Relaxed structures: P4N3Cl11

In P4N3Cl11, one N atom in 6 was replaced by S or As. All runs used one cell of 36 atoms, in which the atoms and the lattice relaxed.

P4N3Cl11 (R3), relaxed in r2SCAN+rVV10:
{"group": "R3", "cell": {"a": 10.609, "c": 14.165}, "sites": [["Cl", "3a", 0, 0, 0.6243], ["Cl", "3a", 0, 0, 0.8572], ["Cl", "9b", 0.0179, 0.7294, 0.6708], ["Cl", "9b", 0.1746, 0.4098, 0.9011], ["Cl", "9b", 0.2162, 0.4465, 0.1229], ["N", "9b", 0.0536, 0.1615, 0.0365], ["P", "3a", 0, 0, 0.0003], ["P", "9b", 0.0214, 0.5445, 0.6848]]}

S substituting for N in P4N3Cl11 (R3), 1 in 6, spin-polarized, relaxed in HSE06:
36
Lattice="-11.0272 -0.3716 0.2028 5.1832 -9.3589 0.0038 5.2164 -3.1024 10.9489" pbc="T T T"
P -5.814 -9.684 0.345
P -5.143 -6.832 0.377
P -2.739 -0.923 0.358
P -8.827 -2.285 0.528
N -1.254 -0.699 0.695
N -5.815 -8.156 0.779
N -9.672 -1.038 0.845
Cl -5.279 -5.516 1.84
Cl -3.661 -1.802 1.866
Cl -7.574 -2.657 2.005
Cl -0.615 -6.37 3.842
Cl -5.382 -3.321 4.141
Cl -0.048 -2.618 4.174
Cl 2.863 -7.771 4.391
Cl -3.757 -8.943 4.458
Cl 2.841 -3.345 5.284
Cl 0.9 -10.013 5.408
Cl -4.292 -5.979 5.385
P 0.847 -3.474 5.773
P 1.706 -8.285 5.939
P -3.398 -7.657 5.938
P -0.681 -6.587 5.86
N -1.882 -7.551 6.243
N 0.718 -7.161 6.334
S -1.036 -4.772 6.679
Cl 5.813 -11.462 7.23
Cl 6.659 -7.996 7.299
Cl 2.957 -8.65 7.419
Cl -5.82 -3.507 9.26
Cl 5.027 -9.312 9.633
Cl -0.808 -9.067 9.756
Cl 2.201 -5.259 9.76
Cl -2.446 -5.145 9.87
Cl 6.615 -11.766 10.849
Cl 1.992 -9.999 10.827
Cl 6.422 -6.691 10.898

S substituting for N in P4N3Cl11 (R3), 1 in 6, spin-polarized, relaxed in PBEsol:
36
Lattice="-10.9114 -0.3713 0.2077 5.1263 -9.2608 0.0413 5.147 -3.1176 10.2898" pbc="T T T"
P 5.124 -9.218 0.179
P -2.761 -0.932 0.338
P -5.124 -6.749 0.383
P -8.736 -2.261 0.522
N -1.262 -0.758 0.709
N -5.851 -8.05 0.824
N -9.554 -0.984 0.874
Cl -5.269 -5.379 1.815
Cl -3.707 -1.877 1.812
Cl -7.412 -2.614 1.961
Cl -0.621 -6.438 3.508
Cl 0.069 -2.679 3.732
Cl 2.842 -7.7 4.043
Cl -5.328 -3.288 4.039
Cl -3.716 -8.844 4.114
Cl 2.93 -3.407 4.987
Cl 0.867 -9.916 5.156
Cl -4.261 -5.901 5.162
P 0.876 -3.511 5.41
P -0.677 -6.527 5.548
P 1.721 -8.176 5.644
P -3.369 -7.619 5.664
N -1.845 -7.525 6.006
N 0.755 -7.02 6.065
S -1.086 -4.673 6.251
Cl 5.741 -11.333 6.859
Cl 6.549 -8.025 6.994
Cl 3.018 -8.55 7.107
Cl -5.799 -3.539 8.598
Cl -0.794 -9.028 9.041
Cl 2.096 -5.208 9.01
Cl -2.492 -5.168 9.136
Cl 4.966 -9.26 9.203
Cl 1.97 -9.984 10.231
Cl 6.485 -11.643 10.273
Cl 6.294 -6.696 10.293

S substituting for N in P4N3Cl11 (R3), 1 in 6, spin-polarized, relaxed in r2SCAN:
36
Lattice="-10.9157 -0.4585 0.1869 5.0552 -9.2963 0.0168 5.1351 -3.0709 9.924" pbc="T T T"
Cl 1.318 -8.66 0.119
Cl 1.258 -3.551 0.119
P -5.823 -9.742 0.293
P -2.684 -1.035 0.341
P -5.261 -6.894 0.354
P -8.654 -2.303 0.528
N -1.178 -0.855 0.635
N -5.968 -8.215 0.735
N -9.498 -1.035 0.806
Cl -5.495 -5.555 1.794
Cl -3.545 -2.062 1.801
Cl -7.339 -2.567 1.983
Cl -0.718 -6.578 3.1
Cl 0.051 -2.513 3.509
Cl 2.832 -7.69 3.762
Cl -3.801 -8.97 3.862
Cl -5.3 -3.32 4.184
Cl 0.88 -9.857 5.004
Cl 2.783 -3.345 4.958
P -0.774 -6.556 5.136
Cl -4.411 -6.109 5.079
P 0.719 -3.447 5.188
P 1.684 -8.074 5.363
P -3.397 -7.784 5.423
N -1.869 -7.602 5.645
N 0.683 -6.926 5.674
S -1.318 -4.705 5.737
Cl 5.404 -11.402 6.672
Cl 6.679 -8.188 6.806
Cl 2.952 -8.326 6.865
Cl -5.747 -3.59 8.166
Cl -0.893 -9.108 8.636
Cl 2.087 -5.172 8.603
Cl -2.424 -5.227 8.779
Cl 4.876 -9.251 9.149
Cl 1.832 -10.028 9.926

As substituting for N in P4N3Cl11 (R3), 1 in 6, relaxed in HSE06 (doubtful: two programs disagree under PBEsol):
36
Lattice="-10.8649 -0.1951 0.0447 5.2644 -9.5688 -0.0834 5.3384 -3.0567 11.0464" pbc="T T T"
P 5.273 -9.538 0.177
P -4.996 -6.852 0.252
P -2.785 -0.895 0.366
P -8.723 -2.159 0.513
N -5.573 -8.213 0.68
N -1.312 -0.692 0.758
N -9.573 -0.921 0.855
Cl -5.184 -5.539 1.713
Cl -3.762 -1.794 1.828
Cl -7.545 -2.636 2.021
Cl -0.221 -6.097 3.571
Cl 3.231 -8.176 4.05
Cl -5.388 -3.381 4.094
Cl -3.449 -8.895 4.215
Cl -0.009 -2.386 4.243
Cl -3.901 -5.908 5.113
Cl 1.101 -10.163 5.242
Cl 2.568 -3.582 5.499
P 2.029 -8.452 5.622
P -2.989 -7.583 5.647
P -0.243 -6.533 5.562
N -1.462 -7.518 5.871
N 1.143 -7.228 5.9
P 0.656 -3.238 5.949
As -0.655 -4.744 6.874
Cl 3.238 -8.783 7.149
Cl 5.86 -11.348 7.217
Cl -3.912 -8.236 7.269
Cl -5.478 -3.277 9.321
Cl 5.262 -9.333 9.56
Cl -0.627 -9.108 9.745
Cl 2.317 -5.142 9.828
Cl -2.131 -4.889 10.034
Cl 2.25 -9.87 10.755
Cl 6.806 -11.878 10.865
Cl 6.5 -6.662 10.981

As substituting for N in P4N3Cl11 (R3), 1 in 6, relaxed in PBEsol (doubtful: two programs disagree under PBEsol):
36
Lattice="-10.7459 -0.1887 0.0746 5.2111 -9.4733 -0.0468 5.2481 -3.0833 10.3664" pbc="T T T"
Cl 1.109 -3.592 -0.001
P 5.213 -9.443 0.21
P -4.952 -6.76 0.28
P -2.778 -0.915 0.351
P -8.606 -2.129 0.548
N -5.591 -8.099 0.743
N -1.289 -0.759 0.769
N -9.42 -0.851 0.907
Cl -5.17 -5.388 1.703
Cl -3.771 -1.876 1.783
Cl -7.363 -2.595 2.029
Cl -0.219 -6.192 3.204
Cl 3.203 -8.133 3.732
Cl 0.042 -2.366 3.776
Cl -3.488 -8.817 3.896
Cl -5.31 -3.356 3.989
Cl -3.897 -5.833 4.897
Cl 1.076 -10.101 5.012
P -0.257 -6.503 5.229
Cl 2.569 -3.567 5.166
P 2.031 -8.375 5.349
P -2.992 -7.554 5.375
P 0.623 -3.208 5.536
N -1.448 -7.523 5.599
N 1.158 -7.124 5.648
As -0.765 -4.664 6.424
Cl 5.722 -11.201 6.842
Cl 3.28 -8.696 6.867
Cl -3.916 -8.247 7
Cl -5.444 -3.312 8.66
Cl -0.591 -9.077 9.014
Cl 5.185 -9.304 9.134
Cl 2.22 -5.112 9.066
Cl -2.147 -4.94 9.323
Cl 2.241 -9.855 10.176
Cl 6.685 -11.781 10.27

As substituting for N in P4N3Cl11 (R3), 1 in 6, relaxed in r2SCAN (doubtful: it relaxed to a cell whose proportions differ from the given one's by over 8%):
36
Lattice="-10.7494 -0.2786 0.1199 5.1343 -9.4885 -0.0088 5.1789 -3.1239 10.0743" pbc="T T T"
Cl 1.204 -3.566 0.129
P 5.151 -9.495 0.161
P -5.1 -6.901 0.305
P -2.714 -1.054 0.339
P -8.538 -2.164 0.619
N -5.747 -8.244 0.708
N -1.221 -0.862 0.686
N -9.374 -0.885 0.867
Cl -5.404 -5.549 1.721
Cl -3.628 -2.028 1.803
Cl -7.324 -2.523 2.142
Cl -0.358 -6.359 2.986
Cl -0.008 -2.344 3.541
Cl 3.15 -8.107 3.654
Cl -3.56 -8.992 3.851
Cl -5.315 -3.388 4.226
Cl -4.069 -6.046 4.913
Cl 1.052 -10.044 5.023
P -0.386 -6.534 5.023
Cl 2.407 -3.63 5.072
P 1.96 -8.287 5.263
P -3.059 -7.715 5.309
P 0.462 -3.218 5.316
N -1.522 -7.583 5.453
N 1.053 -7.054 5.476
As -1.003 -4.651 6.091
Cl 5.468 -11.233 6.653
Cl 3.191 -8.505 6.803
Cl -3.859 -8.455 6.968
Cl -5.495 -3.502 8.33
Cl -0.718 -9.234 8.719
Cl 2.17 -5.298 8.778
Cl -2.123 -5.103 9.118
Cl 5.083 -9.371 9.177
Cl 2.04 -10.019 10.033
Cl 6.564 -11.998 10.069
